Relaxed structures: WSi5C6

One point defect at a time was put into WSi5C6: C vacancy (site 2 of 4); W vacancy. The perfect cell has 48 atoms. Its lattice was held, and the atoms relaxed.

WSi5C6 (Pmm2), relaxed in r2SCAN:
{"group": "Pmm2", "cell": {"a": 3.057, "b": 9.466, "c": 4.47}, "sites": [["C", "1b", 0, 0.5, 0.0435], ["C", "1c", 0.5, 0, 0.4992], ["C", "2g", 0, 0.1631, 0.998], ["C", "2h", 0.5, 0.3148, 0.4927], ["Si", "1a", 0, 0, 0.2504], ["Si", "2g", 0, 0.3265, 0.2525], ["Si", "2h", 0.5, 0.1598, 0.7515], ["W", "1d", 0.5, 0.5, 0.7173]]}

WSi5C6 (Pmm2), relaxed in PBEsol:
{"group": "Pmm2", "cell": {"a": 3.055, "b": 9.454, "c": 4.465}, "sites": [["C", "1b", 0, 0.5, 0.0403], ["C", "1c", 0.5, 0, 0.4995], ["C", "2g", 0, 0.1632, 0.9987], ["C", "2h", 0.5, 0.3154, 0.4932], ["Si", "1a", 0, 0, 0.2508], ["Si", "2g", 0, 0.3267, 0.2515], ["Si", "2h", 0.5, 0.1599, 0.7522], ["W", "1d", 0.5, 0.5, 0.7183]]}

A neutral C vacancy (site 2 of 4) in WSi5C6 (Pmm2), 48-atom cell, relaxed in r2SCAN:
{"group": "Amm2", "cell": {"a": 9.466, "b": 12.227, "c": 8.939}, "sites": [["C", "2a", 0, 0, 0.3768], ["C", "4c", 0.3091, 0, 0.8762], ["C", "4c", 0.316, 0, 0.3828], ["C", "4d", 0, 0.242, 0.8762], ["C", "4e", 0.5, 0.1206, 0.0972], ["C", "4e", 0.5, 0.129, 0.6095], ["C", "8f", 0.1634, 0.1278, 0.6221], ["C", "8f", 0.1651, 0.1244, 0.1303], ["C", "8f", 0.3157, 0.2483, 0.8779], ["Si", "4c", 0.1626, 0, 0.2545], ["Si", "4c", 0.1696, 0, 0.7327], ["Si", "4d", 0, 0.1159, 0.0103], ["Si", "4d", 0, 0.1284, 0.499], ["Si", "8f", 0.1604, 0.2485, 0.7506], ["Si", "8f", 0.3253, 0.1245, 0.9979], ["Si", "8f", 0.3304, 0.1257, 0.4988], ["W", "2b", 0.5, 0, 0.2646], ["W", "2b", 0.5, 0, 0.764], ["W", "4e", 0.5, 0.2392, 0.2658]]}

A neutral C vacancy (site 2 of 4) in WSi5C6 (Pmm2), 48-atom cell, relaxed in PBEsol:
{"group": "Amm2", "cell": {"a": 9.454, "b": 12.22, "c": 8.93}, "sites": [["C", "2a", 0, 0, 0.3767], ["C", "4c", 0.3102, 0, 0.8757], ["C", "4c", 0.3166, 0, 0.3831], ["C", "4d", 0, 0.2422, 0.876], ["C", "4e", 0.5, 0.12, 0.0985], ["C", "4e", 0.5, 0.1296, 0.6119], ["C", "8f", 0.1631, 0.1277, 0.6223], ["C", "8f", 0.1649, 0.1242, 0.1293], ["C", "8f", 0.3163, 0.2485, 0.8776], ["Si", "4c", 0.1627, 0, 0.254], ["Si", "4c", 0.1685, 0, 0.734], ["Si", "4d", 0, 0.116, 0.0087], ["Si", "4d", 0, 0.1283, 0.4987], ["Si", "8f", 0.1605, 0.2489, 0.7502], ["Si", "8f", 0.3257, 0.1244, 0.9979], ["Si", "8f", 0.3303, 0.1258, 0.5001], ["W", "2b", 0.5, 0, 0.2654], ["W", "2b", 0.5, 0, 0.7622], ["W", "4e", 0.5, 0.2385, 0.2648]]}

A neutral W vacancy in WSi5C6 (Pmm2), 48-atom cell, relaxed in r2SCAN:
{"group": "Amm2", "cell": {"a": 9.466, "b": 12.227, "c": 8.939}, "sites": [["C", "2a", 0, 0, 0.376], ["C", "2a", 0, 0, 0.8735], ["C", "4c", 0.3133, 0, 0.879], ["C", "4c", 0.3199, 0, 0.3835], ["C", "4d", 0, 0.2496, 0.8768], ["C", "4e", 0.5, 0.1194, 0.1049], ["C", "4e", 0.5, 0.1442, 0.6025], ["C", "8f", 0.1623, 0.1254, 0.6265], ["C", "8f", 0.1641, 0.1255, 0.1272], ["C", "8f", 0.3189, 0.2496, 0.8758], ["Si", "4c", 0.1612, 0, 0.2502], ["Si", "4c", 0.1654, 0, 0.752], ["Si", "4d", 0, 0.1236, 0.0004], ["Si", "4d", 0, 0.1251, 0.5007], ["Si", "8f", 0.1595, 0.2499, 0.7495], ["Si", "8f", 0.3252, 0.1197, 0.9933], ["Si", "8f", 0.3252, 0.1272, 0.5049], ["W", "2b", 0.5, 0, 0.2636], ["W", "4e", 0.5, 0.2478, 0.256]]}

A neutral W vacancy in WSi5C6 (Pmm2), 48-atom cell, relaxed in PBEsol:
{"group": "Amm2", "cell": {"a": 9.454, "b": 12.22, "c": 8.93}, "sites": [["C", "2a", 0, 0, 0.3756], ["C", "2a", 0, 0, 0.8735], ["C", "4c", 0.3134, 0, 0.8785], ["C", "4c", 0.3199, 0, 0.3838], ["C", "4d", 0, 0.2496, 0.8768], ["C", "4e", 0.5, 0.1187, 0.1043], ["C", "4e", 0.5, 0.1452, 0.6039], ["C", "8f", 0.1621, 0.1254, 0.6262], ["C", "8f", 0.1642, 0.1254, 0.1268], ["C", "8f", 0.319, 0.2498, 0.8757], ["Si", "4c", 0.1616, 0, 0.2501], ["Si", "4c", 0.165, 0, 0.7507], ["Si", "4d", 0, 0.1237, 0.0004], ["Si", "4d", 0, 0.1251, 0.5003], ["Si", "8f", 0.1595, 0.2499, 0.7494], ["Si", "8f", 0.3256, 0.1203, 0.9938], ["Si", "8f", 0.3256, 0.1273, 0.5053], ["W", "2b", 0.5, 0, 0.2642], ["W", "4e", 0.5, 0.2454, 0.257]]}
